Cubic IrSb from first principles

This crystal was derived from IrSb (P63/mmc) by relaxing it anew from the rocksalt structure.

We optimised the atoms and lattice with plane-wave r2SCAN in our DFT code, keeping the symmetry. We then ran the hybrid HSE06 (our DFT code) on the result. For comparison we relaxed it with PBEsol (VASP) and r2SCAN+SOC (VASP).

Computing times, on virtual CPUs of a shared AMD EPYC server
Method | k-points | One run
r2SCAN (our DFT code) | 13×13×13 | 16 s on 1 CPU
r2SCAN (VASP) | 13×13×13 | not given
PBEsol (VASP) | 13×13×13 | not given
TM (VASP) | 13×13×13 | not given
r2SCAN+SOC (VASP) | 13×13×13 | not given
HSE06 (our DFT code) | 11×11×11 | 32 s on 4 CPUs
RPA@r2SCAN (VASP) | n/a | not given
One run is the wall time to compute the 2-atom cell from scratch, at fixed geometry with those k-points, plus any analysis of its bands, orbitals and charges, which differs between methods. The RPA's time for a cell covers about twenty starts of its program, on the primitive cell and several k-meshes, which count as one run.

A machine-learned potential finds that this structure, once disturbed, distorts and gains at least 262 meV per atom. HSE06 tends to make a metal's bands too wide and its moments too large, so a GGA is often nearer to measurement. The density of states is a broadened average over interpolated bands, and can be 20% or more from the value at the Fermi level itself.

{"space_group": "Fm-3m (No. 225)", "abc_angstrom": [5.405, 5.405, 5.405], "angles": [90, 90, 90], "sites": [["Ir", "4a", 0, 0, 0], ["Sb", "4b", 0, 0, 0.5]]}

At 0 K, PBEsol finds no imaginary vibration at the zone centre, though the machine-learned potential PET-MAD-S 1.6 finds it unstable, with imaginary vibration in a supercell of 16 atoms (down to 100i cm⁻¹). In r2SCAN another structure, of space group P63/mmc, lies 404 meV/atom lower. The RPA's numerical error is about 5 meV per atom in a crystal with a clear gap and 15 in one without, or at times three times that, so it doesn't resolve smaller differences. In RPA@r2SCAN (VASP), at the r2SCAN geometry, this crystal's formation energy from the elements is 0.188 eV/atom, and another structure, of space group P63/mmc, lies 425 meV/atom lower.

Property | Method and value
Formation energy (eV/atom) | r2SCAN gives 0.179, PBEsol gives 0.207, r2SCAN+SOC gives 0.160
Volume per atom (Å³) | r2SCAN gives 19.74, PBEsol gives 19.44, r2SCAN+SOC gives 19.87
Bulk modulus (GPa) | PBEsol gives 167
Density of states at E_F (states/eV per atom) | r2SCAN gives 0.52, HSE06 gives 0.47, PBEsol gives 0.54, r2SCAN+SOC gives 0.53
Shear modulus (GPa) | PBEsol gives 43
Debye temperature from elasticity (K) | PBEsol gives 224
Highest phonon at Γ (cm⁻¹) | PBEsol gives 99

It has no band gap in r2SCAN. It has none in HSE06 either.

A sample of this composition has been made, with a cell that fits P63/mmc (quoted by Liu et al., 2020).